NaInH2O2 (C2)

This crystal was modelled from NaLiH2O2 (C2; itself made from LiOH by substitution) by replacing Li by In.

How was it computed?
Quantum ESPRESSO relaxed the cell in PBE+D3(BJ), with GBRV 1.5 ultrasoft PBE pseudopotentials, cutoffs of 50 Ry for the orbitals and 400 Ry for the density, and Gaussian smearing of 0.1 eV. That geometry also served for r2SCAN (VASP).

Computing times, on virtual CPUs of a shared server
Method | k-points | One run
PBE+D3(BJ) (Quantum ESPRESSO) | 9×9×12 | 3.9 min on 2 CPUs
r2SCAN (VASP) | 9×9×12 | not given
One run is the wall time to compute the 6-atom cell from scratch, at fixed geometry with those k-points, plus any analysis of its bands, orbitals and charges, which differs between methods.

The cell's proportions changed by 26% as it relaxed. Relaxed with PBE+D3(BJ) (VASP) in place of PBE+D3(BJ) (Quantum ESPRESSO), this cell has a mean distance from the Li site to its 2 nearest neighbours of 2.48 Å in place of 2.43 Å, so its geometry is uncertain.

Where are the atoms?
The crystal is monoclinic (C2). Its primitive cell in extended XYZ format, in Å:
6
Lattice="3.4986 -3.5026 0.019 3.4986 3.5026 0.019 0.0482 0 2.9464" pbc="T T T"
H 1.779 1.358 0.293
H 5.267 1.358 2.692
In 3.523 -0.394 1.492
O 1.743 1.403 1.281
O 5.302 1.403 1.704
Na 3.523 3.123 1.492

What does the calculation predict?
Band gap (eV): PBE+D3(BJ) gives 0.00, r2SCAN gives 0.29
Formation energy (eV/atom): PBE+D3(BJ) gives −1.064
Volume per atom (Å³): PBE+D3(BJ) gives 12.03

It has no band gap in PBE+D3(BJ). The machine-learned potential SevenNet-0+D3(BJ) has no result, as it relaxes the crystal to another structure.